Relaxed structures: Al3Ni2

In Al3Ni2, every Ni atom was replaced by Cu, Pd or Pt. Each began in the structure of Al3Ni2, and the atoms and the lattice relaxed within its symmetry.

Al3Pd2 (P-3m1), held on the lattice of Al3Ni2, relaxed in PBE (Quantum ESPRESSO):
{"group": "P-3m1", "cell": {"a": 4.043, "c": 4.907}, "sites": [["Al", "1a", 0, 0, 0], ["Al", "2d", "1/3", "2/3", 0.6434], ["Pd", "2d", "1/3", "2/3", 0.1581]]}
